Relaxed structures: VCdI4

In VCdI4, every V atom was replaced by Nb or Ta. Each began in the structure of VCdI4, and the atoms and the lattice relaxed within its symmetry.

VCdI4 (C2/m), spin-polarized, relaxed in vdW-DF2 (VASP):
{"group": "C2/m", "cell": {"a": 15.833, "b": 4.34, "c": 7.618, "beta": 118.42}, "sites": [["Cd", "2a", 0, 0, 0], ["I", "4i", 0.1198, 0, 0.7701], ["I", "4i", 0.1227, 0.5, 0.3071], ["V", "2d", 0, 0.5, 0.5]]}

VCdI4 (C2/m), spin-polarized, relaxed in HSE06+D3(BJ) (our DFT code):
{"group": "C2/m", "cell": {"a": 14.968, "b": 4.108, "c": 7.16, "beta": 118.45}, "sites": [["Cd", "2a", 0, 0, 0], ["I", "4i", 0.1238, 0, 0.7781], ["I", "4i", 0.1266, 0.5, 0.3059], ["V", "2d", 0, 0.5, 0.5]]}

VCdI4 (C2/m), spin-polarized, relaxed in optB88-vdW (SIESTA):
{"group": "C2/m", "cell": {"a": 15.219, "b": 4.198, "c": 7.37, "beta": 118.58}, "sites": [["Cd", "2a", 0, 0, 0], ["I", "4i", 0.1221, 0, 0.7729], ["I", "4i", 0.1252, 0.5, 0.3088], ["V", "2d", 0, 0.5, 0.5]]}

NbCdI4 (C2/m), relaxed in vdW-DF2 (VASP) (doubtful: the cells may be in different spin or electronic states, so their differences needn't come from the stated change):
{"group": "C2/m", "cell": {"a": 15.421, "b": 4.125, "c": 8.535, "beta": 117.68}, "sites": [["Cd", "2a", 0, 0, 0], ["I", "4i", 0.1231, 0.5, 0.3373], ["I", "4i", 0.1259, 0, 0.7588], ["Nb", "2d", 0, 0.5, 0.5]]}

NbCdI4 (C2/m), relaxed in optB88-vdW (SIESTA) (doubtful: the cells may be in different spin or electronic states, so their differences needn't come from the stated change):
{"group": "C2/m", "cell": {"a": 14.889, "b": 3.924, "c": 7.947, "beta": 116.9}, "sites": [["Cd", "2a", 0, 0, 0], ["I", "4i", 0.1263, 0.5, 0.3246], ["I", "4i", 0.1268, 0, 0.7729], ["Nb", "2d", 0, 0.5, 0.5]]}

TaCdI4 (C2/m), unstable to distortion according to a learned potential, relaxed in rVV10 (our DFT code) (doubtful: two programs disagree under rVV10):
{"group": "C2/m", "cell": {"a": 14.708, "b": 3.892, "c": 8.354, "beta": 117.11}, "sites": [["Cd", "2a", 0, 0, 0], ["I", "4i", 0.1266, 0.5, 0.338], ["I", "4i", 0.1284, 0, 0.7624], ["Ta", "2d", 0, 0.5, 0.5]]}

TaCdI4 (C2/m), unstable to distortion according to a learned potential, relaxed in HSE06+D3(BJ) (our DFT code) (doubtful: the cells may be in different spin or electronic states, so their differences needn't come from the stated change):
{"group": "C2/m", "cell": {"a": 14.288, "b": 3.75, "c": 7.82, "beta": 116.82}, "sites": [["Cd", "2a", 0, 0, 0], ["I", "4i", 0.1278, 0.5, 0.3262], ["I", "4i", 0.1287, 0, 0.7743], ["Ta", "2d", 0, 0.5, 0.5]]}

TaCdI4 (C2/m), unstable to distortion according to a learned potential, relaxed in optB88-vdW (SIESTA) (doubtful: the cells may be in different spin or electronic states, so their differences needn't come from the stated change):
{"group": "C2/m", "cell": {"a": 14.757, "b": 3.871, "c": 8.219, "beta": 116.56}, "sites": [["Cd", "2a", 0, 0, 0], ["I", "4i", 0.1264, 0.5, 0.3354], ["I", "4i", 0.1267, 0, 0.764], ["Ta", "2d", 0, 0.5, 0.5]]}

NbCdI4 (C2/m), held on the lattice of VCdI4, relaxed in rVV10 (our DFT code) (doubtful: the cells may be in different spin or electronic states, so their differences needn't come from the stated change):
{"group": "C2/m", "cell": {"a": 15.192, "b": 4.21, "c": 7.39, "beta": 118.76}, "sites": [["Cd", "2a", 0, 0, 0], ["I", "4i", 0.126, 0, 0.7833], ["I", "4i", 0.1272, 0.5, 0.3213], ["Nb", "2d", 0, 0.5, 0.5]]}

NbCdI4 (C2/m), held on the lattice of VCdI4, relaxed in vdW-DF2 (VASP) (doubtful: the cells may be in different spin or electronic states, so their differences needn't come from the stated change):
{"group": "C2/m", "cell": {"a": 15.832, "b": 4.341, "c": 7.618, "beta": 118.43}, "sites": [["Cd", "2a", 0, 0, 0], ["I", "4i", 0.1225, 0, 0.777], ["I", "4i", 0.1243, 0.5, 0.3245], ["Nb", "2d", 0, 0.5, 0.5]]}

NbCdI4 (C2/m), held on the lattice of VCdI4, relaxed in HSE06+D3(BJ) (our DFT code) (doubtful: the cells may be in different spin or electronic states, so their differences needn't come from the stated change):
{"group": "C2/m", "cell": {"a": 14.969, "b": 4.109, "c": 7.16, "beta": 118.44}, "sites": [["Cd", "2a", 0, 0, 0], ["I", "4i", 0.1246, 0, 0.7845], ["I", "4i", 0.1264, 0.5, 0.3154], ["Nb", "2d", 0, 0.5, 0.5]]}

NbCdI4 (C2/m), held on the lattice of VCdI4, relaxed in optB88-vdW (SIESTA) (doubtful: the cells may be in different spin or electronic states, so their differences needn't come from the stated change):
{"group": "C2/m", "cell": {"a": 15.226, "b": 4.199, "c": 7.368, "beta": 118.61}, "sites": [["Cd", "2a", 0, 0, 0], ["I", "4i", 0.1249, 0, 0.7813], ["I", "4i", 0.1264, 0.5, 0.32], ["Nb", "2d", 0, 0.5, 0.5]]}
